Crystal record: Pb4SnS4Se (I4mm)

The starting structure is that of Pb4SnS5 (I4/mmm), with 1/5 of the S replaced by Se in one ordered arrangement.

How was it computed?
The geometry is from PBE (Quantum ESPRESSO, 70 Ry cutoff) under symmetry constraints. Single-point runs followed with the hybrid HSEsol (VASP). Values from the machine-learned potential PET-MAD-S 1.6 follow a separate relaxation.

Computing times, on virtual CPUs of a shared server
Method | k-points | One run
PBE (Quantum ESPRESSO) | 6×6×6 | 4.2 min on 8 CPUs
r2SCAN+rVV10 (VASP) | 6×6×6 | not given
HSEsol (VASP) | 3×3×3 | not given
PET-MAD-S 1.6 | n/a | under 1 s on 1 CPU
One run is the wall time to compute the 10-atom cell from scratch, at fixed geometry with those k-points, plus any analysis of its bands, orbitals and charges, which differs between methods.

Spin-orbit coupling is left out of the properties listed below, though the crystal holds Pb. The formation energy's elemental references include the S8 molecule.

What does the calculation predict?
Band gap (eV): PBE gives 0.39, HSEsol gives 0.64
Formation energy (eV/atom): PBE gives −0.525, PET-MAD-S 1.6 gives −0.637
Volume per atom (Å³): PBE gives 27.50, PET-MAD-S 1.6 gives 27.07

In PBE the gap is direct; the valence edge is mainly S p and Sn s.

What is known of its stability?
At 0 K, PET-MAD-S 1.6 finds it unstable, with imaginary vibration at the zone centre (down to 112i cm⁻¹).

Where are the atoms?
{"space_group": "I4mm (No. 107)", "abc_angstrom": [4.258, 4.258, 30.337], "angles": [90, 90, 90], "sites": [["S", "2a", 0, 0, 0.5013], ["S", "2a", 0, 0, 0.9068], ["S", "2a", 0, 0, 0.1011], ["S", "2a", 0, 0, 0.7006], ["Se", "2a", 0, 0, 0.3025], ["Sn", "2a", 0, 0, 0.9974], ["Pb", "2a", 0, 0, 0.5969], ["Pb", "2a", 0, 0, 0.1956], ["Pb", "2a", 0, 0, 0.7955], ["Pb", "2a", 0, 0, 0.4023]]}

Sn has 6 S at 2.75 to 3.15 Å.